Relaxed structures from a DFT study of Cr on B's site in BN (F-43m)

They can include metastable forms and reference structures, such as a clean host or a free molecule. Learned potentials proposed many of the starting structures, and made any amorphous part.

A periodic cell (B63CrN64, charge +3), relaxed in r2SCAN:
128
Lattice="-7.2194 0 7.2194 0 7.2194 7.2194 -7.2194 7.2194 0" pbc="T T T"
B -1.865 1.871 0.038
B -3.608 3.613 0.014
B -5.348 5.357 0.038
Cr -7.218 7.22 0.02
B -3.619 1.82 1.813
B -5.4 3.602 1.813
B -1.813 3.627 1.813
B -1.861 0.034 1.86
B -0.028 1.87 1.863
B -7.185 5.359 1.862
B -5.351 7.194 1.861
N -2.707 2.714 2.706
N -4.507 4.515 2.705
N -6.31 6.319 2.708
N -8.121 8.129 2.708
B -3.607 0.018 3.606
B -5.398 1.82 3.592
B -1.812 1.819 3.618
B -7.2 3.615 3.604
B -3.607 3.614 3.608
B -0.011 3.614 3.607
B -9.021 5.419 3.62
B -5.402 5.408 3.619
B -1.815 5.405 3.59
B -7.215 7.224 3.625
B -3.607 7.211 3.606
B -5.411 9.029 3.622
N -4.507 2.713 4.507
N -6.313 4.516 4.509
N -2.706 4.514 4.506
N -8.118 6.322 4.508
N -4.509 6.319 4.508
N -9.923 8.127 4.508
N -6.314 8.126 4.509
N -8.122 9.931 4.508
B -7.178 1.869 5.348
B -0.037 5.359 5.349
B -5.352 0.04 5.351
B -3.593 1.819 5.4
B -9.02 3.627 5.411
B -5.4 3.628 5.402
B -1.813 3.6 5.401
B -10.811 5.419 5.411
B -7.213 5.424 5.415
B -3.621 5.407 5.4
B -9.016 7.226 5.415
B -5.415 7.222 5.414
B -1.861 7.186 5.351
B -7.219 9.025 5.414
B -3.62 9.027 5.411
B -5.413 10.819 5.412
N -6.31 2.715 6.31
N -8.119 4.517 6.312
N -4.509 4.517 6.312
N -9.922 6.321 6.312
N -6.313 6.323 6.312
N -2.712 6.317 6.309
N -11.723 8.129 6.309
N -8.118 8.127 6.312
N -4.511 8.126 6.313
N -9.923 9.93 6.31
N -6.314 9.93 6.313
N -8.122 11.73 6.31
B -5.351 1.867 7.187
B -7.215 3.633 7.214
B -3.606 3.613 7.205
B -9.016 5.423 7.217
B -5.416 5.423 7.213
B -1.862 5.36 7.184
B -10.807 7.224 7.214
B -7.216 7.224 7.216
B -3.626 7.224 7.214
B -9.017 9.024 7.213
B -5.415 9.025 7.218
B -7.216 10.815 7.214
N -8.121 2.717 8.121
N -9.923 4.515 8.117
N -6.314 4.516 8.117
N -11.721 6.317 8.123
N -8.118 6.322 8.116
N -4.509 6.322 8.117
N -9.923 8.126 8.117
N -6.313 8.127 8.117
N -2.711 8.129 8.122
N -11.715 9.944 8.121
N -8.118 9.931 8.117
N -4.508 9.931 8.121
N -9.936 11.724 8.119
N -6.311 11.731 8.122
N -13.437 8.218 8.203
N -8.216 13.448 8.203
B -5.41 3.629 9.022
B -10.811 5.407 9.032
B -7.218 5.423 9.015
B -3.62 5.419 9.021
B -9.016 7.222 9.016
B -5.415 7.226 9.015
B -10.81 9.029 9.022
B -7.214 9.024 9.016
B -9.021 10.82 9.02
N -8.118 4.515 9.921
N -9.924 6.321 9.922
N -6.314 6.321 9.921
N -11.714 8.129 9.936
N -8.118 8.126 9.921
N -4.509 8.127 9.921
N -13.53 9.944 9.935
N -9.921 9.931 9.922
N -6.311 9.93 9.922
N -11.728 11.737 9.922
N -8.121 11.723 9.935
N -9.937 13.539 9.935
B -5.412 5.419 10.811
B -7.216 7.223 10.807
B -9.02 9.028 10.811
B -10.826 10.834 10.826
N -8.125 6.316 11.717
N -9.93 8.128 11.72
N -6.309 8.131 11.72
N -11.728 9.931 11.729
N -8.12 9.938 11.719
N -13.531 11.73 11.72
N -9.922 11.736 11.728
N -11.721 13.538 11.72
N -13.467 13.476 13.45
N -8.188 8.189 13.45
N -9.93 9.938 13.529
N -11.722 11.73 13.529

A periodic cell (B63CrN64, charge +3, atomic moments summing to 1.8 μB), relaxed in r2SCAN:
128
Lattice="-7.2194 0 7.2194 0 7.2194 7.2194 -7.2194 7.2194 0" pbc="T T T"
B -1.857 1.848 0.015
B -5.371 5.366 0.016
Cr -7.223 7.216 0.019
B -0.02 1.849 1.85
B -1.814 3.614 1.805
B -7.208 5.364 1.849
B -3.603 5.404 1.806
B -1.863 0.012 1.852
B -5.364 7.2 1.852
N -2.712 2.706 2.706
N -4.515 4.507 2.707
N -6.318 6.31 2.712
N -8.128 8.122 2.712
B -1.816 1.809 3.613
B -3.613 3.606 3.605
B -0.011 3.606 3.604
B -5.411 5.404 3.613
B -1.816 5.403 3.594
B -7.223 7.216 3.615
B -3.612 7.21 3.605
B -5.415 9.022 3.615
N -4.514 2.706 4.509
N -6.32 4.509 4.512
N -2.713 4.507 4.509
N -8.125 6.314 4.512
N -4.517 6.311 4.512
N -9.929 8.122 4.512
N -6.321 8.118 4.512
N -8.127 9.924 4.512
B -5.371 0.017 5.36
B -7.204 1.847 5.361
B -3.604 1.81 5.403
B -5.412 3.614 5.404
B -1.815 3.599 5.404
B -7.222 5.413 5.409
B -3.623 5.403 5.404
B -0.023 5.365 5.361
B -9.026 7.218 5.409
B -5.421 7.214 5.409
B -1.856 7.197 5.36
B -7.225 9.019 5.409
B -3.624 9.02 5.405
B -5.418 10.816 5.406
N -6.32 2.707 6.314
N -8.125 4.509 6.316
N -4.518 4.508 6.314
N -9.928 6.314 6.316
N -6.322 6.314 6.317
N -2.719 6.31 6.312
N -11.727 8.123 6.312
N -8.125 8.119 6.317
N -4.518 8.118 6.316
N -9.929 9.924 6.314
N -6.321 9.923 6.317
N -8.127 11.726 6.314
B -5.369 1.849 7.197
B -7.222 3.617 7.212
B -3.614 3.607 7.208
B -9.025 5.414 7.213
B -5.42 5.412 7.211
B -1.859 5.364 7.197
B -10.82 7.218 7.212
B -7.223 7.216 7.211
B -3.626 7.214 7.212
B -9.026 9.02 7.211
B -5.421 9.018 7.213
B -7.225 10.816 7.212
B -3.614 10.826 7.222
N -8.127 2.705 8.12
N -9.93 4.508 8.121
N -6.321 4.508 8.121
N -11.728 6.31 8.122
N -8.125 6.313 8.122
N -4.517 6.314 8.121
N -9.929 8.119 8.121
N -6.321 8.119 8.122
N -2.718 8.122 8.121
N -11.721 9.937 8.123
N -8.125 9.924 8.121
N -4.517 9.925 8.121
N -9.945 11.715 8.123
N -6.32 11.726 8.12
N -13.422 8.213 8.23
N -8.243 13.439 8.229
B -5.416 3.617 9.021
B -7.224 5.413 9.015
B -3.626 5.41 9.022
B -9.026 7.215 9.015
B -5.421 7.217 9.015
B -10.821 9.023 9.023
B -7.223 9.019 9.015
B -3.624 9.028 9.025
B -9.03 10.815 9.021
B -5.412 10.818 9.024
N -8.127 4.507 9.924
N -9.931 6.311 9.925
N -6.32 6.314 9.925
N -11.718 8.119 9.942
N -8.126 8.119 9.925
N -4.516 8.121 9.925
N -13.538 9.935 9.939
N -9.929 9.924 9.926
N -6.32 9.925 9.924
N -11.736 11.728 9.926
N -8.128 11.716 9.939
N -9.948 13.533 9.943
B -5.416 5.411 10.813
B -7.223 7.216 10.812
B -3.615 7.223 10.824
B -9.03 9.021 10.813
B -5.411 9.03 10.813
B -10.833 10.826 10.823
B -7.216 10.826 10.823
B -9.031 12.63 10.835
N -8.13 6.308 11.719
N -9.946 8.118 11.715
N -6.317 8.125 11.719
N -11.736 9.923 11.732
N -8.128 9.935 11.717
N -13.538 11.716 11.718
N -9.93 11.728 11.732
N -11.72 13.534 11.715
B -9.028 10.836 12.626
B -10.823 12.632 12.624
N -8.22 8.192 13.42
N -13.445 13.459 13.419
N -9.941 9.932 13.532
N -11.725 11.72 13.532

A periodic cell (B63CrN64, charge +1, atomic moments summing to 1.8 μB), relaxed in r2SCAN:
128
Lattice="-7.2194 0 7.2194 0 7.2194 7.2194 -7.2194 7.2194 0" pbc="T T T"
B -3.61 3.609 0.003
Cr -7.219 7.219 0.021
B -1.848 0 1.846
B -3.615 1.808 1.809
B 0 1.848 1.847
B -5.411 3.603 1.809
B -1.809 3.615 1.809
B -3.604 5.41 1.809
B -5.371 7.217 1.847
N -2.708 2.707 2.706
N -4.512 4.511 2.706
N -6.317 6.316 2.709
N -8.122 8.121 2.708
B -3.61 0.003 3.611
B -5.411 1.808 3.604
B -1.809 1.809 3.616
B -7.216 3.609 3.611
B -3.61 3.609 3.61
B -0.003 3.61 3.611
B -9.027 5.411 3.62
B -5.41 5.41 3.616
B -1.809 5.41 3.604
B -7.219 7.219 3.617
B -3.609 7.215 3.611
B -5.412 9.026 3.62
N -4.512 2.707 4.51
N -6.316 4.511 4.511
N -2.708 4.511 4.51
N -8.122 6.316 4.511
N -4.512 6.315 4.511
N -9.926 8.122 4.511
N -6.316 8.122 4.511
N -8.123 9.926 4.511
B -5.377 0.001 5.375
B -3.604 1.808 5.411
B -9.026 3.617 5.413
B -5.411 3.615 5.411
B -1.809 3.603 5.411
B -10.821 5.412 5.413
B -7.218 5.415 5.416
B -3.616 5.41 5.411
B -0.001 5.376 5.375
B -9.023 7.22 5.416
B -5.416 7.217 5.417
B -1.843 7.218 5.375
B -7.221 9.022 5.417
B -3.617 9.026 5.413
B -5.412 10.821 5.414
N -6.316 2.709 6.315
N -8.122 4.511 6.316
N -4.513 4.512 6.314
N -9.926 6.316 6.316
N -6.317 6.316 6.316
N -2.711 6.316 6.314
N -11.728 8.122 6.315
N -8.122 8.121 6.316
N -4.513 8.121 6.315
N -9.926 9.926 6.314
N -6.316 9.925 6.316
N -8.123 11.728 6.315
B -5.373 1.845 7.216
B -7.219 3.615 7.219
B -3.609 3.61 7.215
B -9.023 5.415 7.221
B -5.416 5.415 7.219
B -1.846 5.373 7.216
B -10.822 7.22 7.219
B -7.219 7.219 7.22
B -3.617 7.218 7.219
B -9.023 9.023 7.218
B -5.416 9.022 7.221
B -7.22 10.821 7.219
B -5.374 12.593 7.218
N -8.122 2.709 8.121
N -9.926 4.512 8.121
N -6.316 4.512 8.121
N -11.728 6.316 8.121
N -8.122 6.316 8.121
N -4.512 6.316 8.121
N -9.926 8.122 8.121
N -6.317 8.12 8.121
N -2.71 8.122 8.12
N -11.712 9.945 8.123
N -8.122 9.926 8.121
N -4.512 9.926 8.121
N -9.945 11.713 8.124
N -6.317 11.728 8.121
N -13.414 8.242 8.239
N -8.243 13.416 8.238
B -5.412 3.619 9.028
B -7.22 5.415 9.024
B -3.62 5.412 9.028
B -9.023 7.218 9.023
B -5.416 7.22 9.024
B -10.819 9.026 9.028
B -7.218 9.022 9.023
B -9.027 10.819 9.028
B -7.22 12.59 9.066
N -8.123 4.511 9.925
N -9.926 6.315 9.925
N -6.317 6.316 9.925
N -11.713 8.123 9.944
N -8.122 8.122 9.925
N -4.512 8.122 9.925
N -13.535 9.945 9.945
N -9.926 9.926 9.927
N -6.316 9.926 9.925
N -11.732 11.731 9.926
N -8.123 11.712 9.944
N -9.945 13.534 9.944
B -5.412 5.412 10.821
B -7.219 7.219 10.822
B -9.026 9.026 10.822
B -10.829 10.828 10.83
N -8.123 6.315 11.726
N -9.943 8.123 11.714
N -6.316 8.123 11.726
N -11.731 9.926 11.732
N -8.123 9.942 11.714
N -13.535 11.715 11.715
N -9.927 11.731 11.732
N -11.715 13.535 11.714
B -7.219 9.061 12.595
N -8.231 8.23 13.422
N -13.426 13.427 13.421
N -9.943 9.943 13.535
N -11.715 11.715 13.535
B -9.064 9.064 14.436

A periodic cell (B63CrN64, charge -1, atomic moments summing to 3.2 μB), relaxed in r2SCAN:
128
Lattice="-7.2194 0 7.2194 0 7.2194 7.2194 -7.2194 7.2194 0" pbc="T T T"
Cr 0 0.001 0.002
N -2.707 2.707 2.707
N -4.513 4.512 2.706
N -6.316 6.316 2.717
N -8.122 8.121 2.719
B -3.61 3.609 3.612
B -5.415 5.416 3.615
B -7.219 7.218 3.612
B -9.023 9.022 3.615
N -4.513 2.706 4.513
N -6.315 4.512 4.515
N -2.706 4.512 4.513
N -8.123 6.315 4.514
N -4.511 6.316 4.516
N -9.928 8.122 4.515
N -6.316 8.122 4.514
N -8.123 9.925 4.515
B -5.416 3.609 5.42
B -7.22 5.414 5.416
B -3.604 5.418 5.42
B -9.027 7.217 5.417
B -5.412 7.22 5.416
B -10.834 9.02 5.42
B -7.218 9.023 5.416
B -9.022 10.828 5.419
N -6.318 2.711 6.318
N -8.123 4.513 6.315
N -4.51 4.514 6.318
N -9.928 6.316 6.316
N -6.316 6.317 6.317
N -2.7 6.32 6.322
N -11.739 8.117 6.32
N -8.123 8.12 6.318
N -4.512 8.122 6.316
N -9.928 9.925 6.317
N -6.316 9.924 6.315
N -8.12 11.727 6.319
B -7.221 3.608 7.222
B -9.026 5.413 7.219
B -5.412 5.414 7.222
B -10.837 7.218 7.221
B -7.219 7.218 7.221
B -3.602 7.22 7.221
B -9.027 9.023 7.222
B -5.412 9.024 7.22
B -10.829 10.828 7.227
B -7.217 10.83 7.222
B -12.617 9.05 7.253
B -9.04 12.607 7.253
N -8.122 2.715 8.119
N -9.927 4.514 8.121
N -6.315 4.513 8.122
N -11.732 6.318 8.117
N -8.122 6.317 8.12
N -4.511 6.316 8.121
N -9.928 8.121 8.122
N -6.317 8.121 8.12
N -2.706 8.118 8.118
N -11.709 9.949 8.126
N -8.123 9.924 8.121
N -4.511 9.924 8.121
N -9.95 11.707 8.126
N -6.316 11.723 8.119
N -13.402 8.278 8.294
N -8.255 13.38 8.293
B -9.023 3.61 9.021
B -10.832 5.417 9.021
B -7.219 5.413 9.025
B -9.026 7.22 9.025
B -5.412 7.218 9.025
B -10.826 9.026 9.031
B -7.22 9.024 9.025
B -3.606 9.021 9.021
B -12.632 10.833 9.034
B -9.026 10.823 9.033
B -5.416 10.827 9.021
B -10.832 12.631 9.032
B -12.617 7.242 9.052
B -14.421 9.05 9.053
B -7.238 12.607 9.053
B -9.04 14.415 9.053
N -8.124 4.513 9.923
N -9.927 6.316 9.923
N -6.315 6.315 9.923
N -8.123 8.123 9.924
N -4.511 8.121 9.923
N -9.928 9.927 9.924
N -6.315 9.924 9.924
N -11.73 11.73 9.924
N -11.705 8.122 9.953
N -13.538 9.955 9.956
N -8.12 11.701 9.956
N -9.952 13.535 9.952
B -9.022 5.417 10.829
B -10.829 7.223 10.83
B -7.219 7.219 10.829
B -12.63 9.029 10.835
B -9.029 9.032 10.822
B -5.415 9.02 10.828
B -14.435 10.828 10.83
B -10.829 10.829 10.829
B -7.224 10.83 10.83
B -12.629 12.625 10.823
B -9.027 12.628 10.835
B -10.828 14.433 10.831
N -8.121 6.318 11.721
N -9.955 8.127 11.701
N -6.317 8.121 11.721
N -11.73 9.927 11.728
N -8.123 9.958 11.698
N -13.535 11.698 11.698
N -9.927 11.731 11.728
N -11.704 13.531 11.702
B -9.045 7.252 12.601
B -10.834 9.03 12.63
B -7.248 9.053 12.6
B -12.628 10.822 12.629
B -9.03 10.835 12.628
B -14.41 12.603 12.599
B -10.824 12.627 12.63
B -12.614 14.405 12.6
N -8.28 8.3 13.354
N -13.379 13.356 13.353
N -9.954 9.955 13.532
N -11.702 11.701 13.532
B -9.039 9.047 14.409
B -10.828 10.828 14.433
B -12.619 12.61 14.408

A periodic cell (B63CrN64, charge -3, atomic moments summing to 3.3 μB), relaxed in r2SCAN:
128
Lattice="-7.2194 0 7.2194 0 7.2194 7.2194 -7.2194 7.2194 0" pbc="T T T"
Cr -7.22 7.219 0.006
N -2.706 2.705 2.705
N -4.513 4.513 2.704
N -6.318 6.319 2.714
N -8.12 8.119 2.714
B -3.61 3.609 3.612
B -5.421 5.42 3.612
B -7.219 7.219 3.609
B -9.017 9.017 3.612
N -4.513 2.706 4.511
N -6.317 4.512 4.511
N -2.707 4.511 4.511
N -8.123 6.315 4.513
N -4.513 6.316 4.511
N -9.926 8.121 4.511
N -6.316 8.123 4.512
N -8.122 9.925 4.511
B -5.42 3.608 5.418
B -7.222 5.412 5.409
B -3.608 5.42 5.417
B -9.027 7.217 5.41
B -5.412 7.221 5.409
B -10.83 9.017 5.418
B -7.217 9.025 5.409
B -9.018 10.829 5.417
N -6.317 2.717 6.317
N -8.123 4.513 6.315
N -4.512 4.513 6.314
N -9.925 6.316 6.315
N -6.317 6.317 6.316
N -2.716 6.317 6.317
N -11.723 8.12 6.317
N -8.121 8.121 6.317
N -4.514 8.122 6.316
N -9.926 9.925 6.314
N -6.316 9.924 6.315
N -8.121 11.719 6.317
B -7.221 3.606 7.224
B -9.027 5.412 7.222
B -5.41 5.411 7.226
B -10.834 7.218 7.224
B -7.22 7.218 7.224
B -3.606 7.22 7.224
B -9.028 9.027 7.225
B -5.412 9.026 7.222
B -10.829 10.828 7.231
B -7.217 10.832 7.225
B -12.619 9.041 7.253
B -9.038 12.616 7.253
N -8.119 2.716 8.118
N -9.926 4.512 8.12
N -6.315 4.513 8.123
N -11.724 6.319 8.119
N -8.121 6.317 8.12
N -4.514 6.315 8.122
N -9.925 8.122 8.122
N -6.318 8.121 8.12
N -2.715 8.118 8.119
N -8.124 9.924 8.122
N -4.512 9.925 8.12
N -11.7 9.956 8.122
N -9.958 11.701 8.122
N -6.319 11.722 8.119
N -13.357 8.306 8.296
N -8.3 13.351 8.296
B -9.017 3.608 9.015
B -10.83 5.42 9.015
B -7.219 5.411 9.025
B -12.625 7.248 9.031
B -9.027 7.22 9.025
B -5.411 7.218 9.025
B -14.413 9.033 9.029
B -10.827 9.03 9.028
B -7.22 9.027 9.024
B -3.609 9.017 9.015
B -12.627 10.83 9.03
B -9.03 10.827 9.029
B -5.421 10.829 9.015
B -10.831 12.627 9.029
B -7.246 12.623 9.031
B -9.03 14.41 9.029
N -8.123 4.513 9.925
N -9.926 6.315 9.925
N -6.315 6.315 9.924
N -8.123 8.123 9.924
N -4.512 8.122 9.925
N -9.927 9.927 9.927
N -6.316 9.925 9.925
N -11.731 11.731 9.927
N -11.7 8.123 9.957
N -13.534 9.957 9.958
N -8.124 11.7 9.958
N -9.957 13.534 9.956
B -9.018 5.42 10.835
B -10.829 7.229 10.834
B -7.219 7.219 10.837
B -12.628 9.031 10.834
B -9.029 9.03 10.832
B -5.42 9.018 10.835
B -14.429 10.828 10.834
B -10.829 10.829 10.835
B -7.229 10.829 10.834
B -12.629 12.627 10.833
B -9.03 12.627 10.834
B -10.828 14.428 10.833
N -8.12 6.318 11.722
N -9.955 8.124 11.702
N -6.318 8.12 11.723
N -11.731 9.927 11.73
N -8.123 9.955 11.701
N -13.535 11.702 11.701
N -9.928 11.73 11.73
N -11.703 13.534 11.702
B -9.035 7.249 12.621
B -10.83 9.031 12.628
B -7.25 9.037 12.621
B -12.627 10.828 12.627
B -9.031 10.829 12.627
B -14.409 12.62 12.622
B -10.828 12.626 12.628
B -12.623 14.408 12.622
N -8.296 8.3 13.358
N -13.363 13.357 13.36
N -9.957 9.956 13.534
N -11.7 11.701 13.534
B -9.025 9.028 14.418
B -10.829 10.828 14.43
B -12.631 12.628 14.416

A periodic cell (B63CrN64, charge -2, atomic moments summing to 3.7 μB), relaxed in r2SCAN:
128
Lattice="-7.2194 0 7.2194 0 7.2194 7.2194 -7.2194 7.2194 0" pbc="T T T"
Cr 0 -0.001 0
N -2.706 2.705 2.704
N -4.513 4.513 2.705
N -6.32 6.319 2.714
N -8.119 8.118 2.713
B -3.609 3.609 3.61
B -5.42 5.421 3.608
B -7.219 7.219 3.606
B -9.018 9.017 3.608
N -4.513 2.706 4.511
N -6.316 4.512 4.511
N -2.706 4.512 4.512
N -8.123 6.315 4.514
N -4.512 6.315 4.512
N -9.926 8.122 4.511
N -6.316 8.123 4.514
N -8.123 9.926 4.511
B -5.42 3.607 5.421
B -7.22 5.411 5.413
B -3.607 5.42 5.422
B -9.027 7.218 5.413
B -5.412 7.219 5.413
B -10.831 9.018 5.421
B -7.219 9.027 5.413
B -9.018 10.831 5.422
N -6.319 2.715 6.318
N -8.123 4.514 6.314
N -4.513 4.512 6.315
N -9.924 6.315 6.314
N -6.317 6.317 6.316
N -2.715 6.319 6.318
N -11.723 8.119 6.318
N -8.121 8.121 6.316
N -4.514 8.122 6.314
N -9.926 9.925 6.315
N -6.315 9.923 6.315
N -8.119 11.723 6.318
B -7.219 3.604 7.22
B -9.027 5.412 7.22
B -5.411 5.411 7.221
B -10.833 7.219 7.22
B -7.219 7.219 7.22
B -3.605 7.218 7.221
B -9.027 9.027 7.221
B -5.412 9.026 7.219
B -10.829 10.828 7.23
B -7.22 10.833 7.22
B -12.621 9.036 7.252
B -9.037 12.62 7.251
N -8.118 2.714 8.118
N -9.926 4.512 8.121
N -6.316 4.514 8.122
N -11.724 6.32 8.118
N -8.121 6.317 8.12
N -4.515 6.315 8.122
N -9.924 8.123 8.122
N -6.318 8.12 8.12
N -2.714 8.118 8.117
N -8.123 9.923 8.123
N -4.512 9.925 8.121
N -11.702 9.955 8.122
N -9.956 11.701 8.123
N -6.321 11.723 8.117
N -13.364 8.294 8.294
N -8.294 13.363 8.293
B -9.018 3.607 9.019
B -10.831 5.42 9.019
B -7.218 5.411 9.028
B -9.027 7.22 9.028
B -5.412 7.218 9.028
B -12.623 7.25 9.037
B -14.407 9.035 9.037
B -10.826 9.03 9.031
B -7.22 9.026 9.028
B -3.607 9.017 9.019
B -12.628 10.831 9.031
B -9.03 10.826 9.032
B -5.421 10.831 9.019
B -10.831 12.627 9.032
B -7.251 12.622 9.036
B -9.036 14.406 9.037
N -8.122 4.511 9.925
N -9.926 6.316 9.925
N -6.316 6.315 9.923
N -8.123 8.122 9.923
N -4.512 8.122 9.925
N -9.927 9.927 9.927
N -6.316 9.926 9.925
N -11.731 11.73 9.927
N -11.702 8.123 9.955
N -13.534 9.956 9.955
N -8.123 11.701 9.956
N -9.956 13.534 9.956
B -9.018 5.42 10.831
B -10.83 7.229 10.83
B -7.219 7.219 10.835
B -12.628 9.029 10.833
B -9.03 9.029 10.829
B -5.421 9.018 10.832
B -14.428 10.828 10.83
B -10.829 10.829 10.831
B -7.23 10.829 10.83
B -12.628 12.628 10.828
B -9.03 12.627 10.832
B -10.829 14.428 10.83
N -8.119 6.319 11.722
N -9.956 8.122 11.701
N -6.319 8.119 11.722
N -11.731 9.927 11.73
N -8.122 9.955 11.701
N -13.536 11.701 11.701
N -9.927 11.73 11.731
N -11.702 13.535 11.701
B -9.035 7.251 12.623
B -10.831 9.03 12.629
B -7.252 9.035 12.624
B -12.628 10.827 12.629
B -9.03 10.83 12.63
B -14.406 12.622 12.623
B -10.828 12.628 12.63
B -12.622 14.406 12.624
N -8.294 8.294 13.364
N -13.364 13.363 13.364
N -9.957 9.956 13.535
N -11.702 11.701 13.535
B -9.034 9.034 14.407
B -10.829 10.829 14.428
B -12.624 12.623 14.407

A periodic cell (B63CrN64, atomic moments summing to 2.6 μB), relaxed in r2SCAN:
128
Lattice="-7.2194 0 7.2194 0 7.2194 7.2194 -7.2194 7.2194 0" pbc="T T T"
B -3.609 3.609 0
B -3.614 1.805 1.81
B -5.415 3.604 1.809
B -1.805 3.614 1.81
B -3.605 5.413 1.81
N -2.708 2.708 2.71
N -4.512 4.511 2.709
N -6.318 6.317 2.704
N -8.12 8.121 2.705
B -5.416 1.803 3.617
B -7.222 3.612 3.609
B -3.61 3.609 3.614
B -9.026 5.413 3.615
B -5.415 5.414 3.612
B -1.803 5.415 3.617
B -10.826 7.217 3.609
B -7.219 7.219 3.608
B -3.612 7.221 3.61
B -9.024 9.024 3.612
B -5.413 9.025 3.615
B -7.216 10.825 3.609
N -4.513 2.706 4.516
N -6.316 4.513 4.512
N -2.706 4.512 4.516
N -8.121 6.317 4.511
N -4.514 6.315 4.512
N -9.925 8.122 4.512
N -6.317 8.121 4.511
N -8.122 9.925 4.512
B -9.033 3.621 5.413
B -5.416 3.612 5.417
B -10.817 5.405 5.413
B -7.219 5.415 5.415
B -3.612 5.415 5.416
B -9.023 7.219 5.415
B -5.415 7.219 5.415
B -10.827 9.022 5.417
B -7.219 9.022 5.415
B -3.622 9.032 5.413
B -9.022 10.825 5.417
B -5.406 10.816 5.413
N -6.321 2.711 6.319
N -8.123 4.515 6.316
N -4.513 4.513 6.316
N -9.923 6.316 6.317
N -6.317 6.317 6.317
N -2.71 6.321 6.319
N -11.729 8.116 6.319
N -8.121 8.12 6.317
N -4.515 8.122 6.317
N -9.926 9.925 6.316
N -6.316 9.923 6.316
N -8.117 11.727 6.319
B -7.223 3.614 7.223
B -9.024 5.414 7.224
B -5.415 5.416 7.221
B -10.825 7.215 7.224
B -7.219 7.219 7.222
B -3.613 7.223 7.223
B -9.023 9.022 7.221
B -5.415 9.024 7.224
B -12.605 9.054 7.236
B -10.829 10.828 7.22
B -7.215 10.824 7.224
B -9.052 12.603 7.235
N -8.125 2.716 8.123
N -9.925 4.513 8.127
N -6.317 4.514 8.123
N -11.724 6.314 8.123
N -8.121 6.317 8.123
N -4.514 6.317 8.123
N -9.924 8.12 8.123
N -6.317 8.121 8.123
N -2.715 8.124 8.123
N -11.712 9.946 8.122
N -8.121 9.923 8.122
N -4.513 9.925 8.127
N -9.946 11.712 8.122
N -6.314 11.723 8.123
N -13.421 8.24 8.238
N -8.237 13.417 8.239
B -5.413 3.616 9.027
B -7.22 5.415 9.028
B -3.616 5.412 9.027
B -9.023 7.218 9.028
B -5.416 7.22 9.028
B -10.823 9.025 9.027
B -7.218 9.022 9.028
B -14.426 9.054 9.049
B -9.026 10.822 9.027
B -7.232 12.603 9.05
B -12.604 7.231 9.05
B -9.053 14.427 9.05
N -8.122 4.515 9.931
N -9.924 6.316 9.931
N -6.317 6.316 9.928
N -11.712 8.123 9.944
N -8.122 8.121 9.929
N -4.515 8.122 9.93
N -13.536 9.945 9.943
N -9.928 9.927 9.922
N -6.316 9.923 9.931
N -11.73 11.729 9.923
N -8.123 11.712 9.943
N -9.946 13.534 9.943
B -7.219 7.219 10.835
B -9.03 9.03 10.82
B -10.829 10.829 10.827
B -12.628 12.627 10.82
N -8.116 6.322 11.743
N -9.953 8.129 11.705
N -6.323 8.116 11.743
N -11.732 9.925 11.725
N -8.129 9.954 11.705
N -13.53 11.703 11.704
N -9.925 11.732 11.726
N -11.704 13.528 11.705
B -9.069 7.249 12.605
B -7.25 9.07 12.606
B -14.408 12.587 12.606
B -12.589 14.408 12.605
N -8.303 8.306 13.405
N -13.355 13.35 13.404
N -9.962 9.961 13.534
N -11.696 11.695 13.534
Cr -7.219 7.219 14.357
B -9.072 9.074 14.427
B -12.585 12.583 14.426
